Computed properties of La2AgAu (R3m)

This crystal was built from La2PtAu (R3m) by replacing Pt by Ag.

Structure relaxed by r2SCAN in our DFT code. Relaxed separately: the hybrid HSE06 (our DFT code).

Computing times, on virtual CPUs of a shared AMD EPYC server
Method | k-points | One run
r2SCAN (our DFT code) | 10×10×10 | 90 s on 1 CPU
LAK (VASP) | 10×10×10 | not given
HSE06 (our DFT code) | 8×8×8 | 49 s on 6 CPUs
One run is the wall time to compute the 4-atom cell from scratch, at fixed geometry with those k-points, plus any analysis of its bands, orbitals and charges, which differs between methods.

The plasma energy is the unscreened one, from the bands' slopes on the Fermi surface, which was sampled on a fine grid of its own, and not on the k-mesh. It is not the plasmon's energy, which is shifted by transitions between bands. Among metals that have been measured, Drude fits to optical data mostly come within 10% of such values for simple and noble metals. They are up to about 40% lower for transition metals and their compounds, and lower still for strongly correlated ones. The mean over directions is a root mean square. Spin-orbit coupling can matter with Au: in tests on metals with 5d elements, it lowered the plasma energy by 5% typically and 17% at most. The product ρλ of resistivity and mean free path follows from the Fermi surface alone, which was sampled on a fine grid of its own, and not on the k-mesh. It assumes one mean free path λ for all electrons, and gives neither ρ nor λ by itself. The smaller it is, the less resistivity a thin film's or wire's surfaces add. As a guide to real films it is rough: among metals that have been measured, fits to resistivity against thickness match it for some, and are larger for most, at times tenfold. The mean over directions is a harmonic one. Spin-orbit coupling can matter with Au: in tests on W and Pt, it raised ρλ by 10 to 25%. HSE06 tends to make a metal's bands too wide and its moments too large, so a GGA is often nearer to measurement.

data_La2AgAu
_symmetry_space_group_name_H-M 'R3m'
_symmetry_Int_Tables_number 160
_cell_length_a 4.263
_cell_length_b 4.263
_cell_length_c 23.429
_cell_angle_alpha 90
_cell_angle_beta 90
_cell_angle_gamma 120
loop_
_atom_site_label
_atom_site_fract_x
_atom_site_fract_y
_atom_site_fract_z
La1 0 0 0.009
La2 0 0 0.1737
Ag1 0 0 0.5905
Au1 0 0 0.4252

Method | Formation energy (eV/atom) | Volume per atom (Å³) | Drude plasma energy (mean over directions), in eV | Resistivity times mean free path, ρλ (mean over directions), in 10⁻¹⁶ Ω m²
r2SCAN | −0.406 | 30.73 | 2.52 | 17.0
HSE06 | −0.365 | 31.08 | n/a | n/a

It has no band gap in r2SCAN. It has none in HSE06 either. Local-orbital WC in the program SIESTA disagrees on the formation energy, giving −0.230 eV/atom.

At 0 K, PBEsol in our DFT code finds an imaginary vibration in a supercell of 256 atoms, which may only come from too few k-points, though HSE06 finds no imaginary vibration at the zone centre.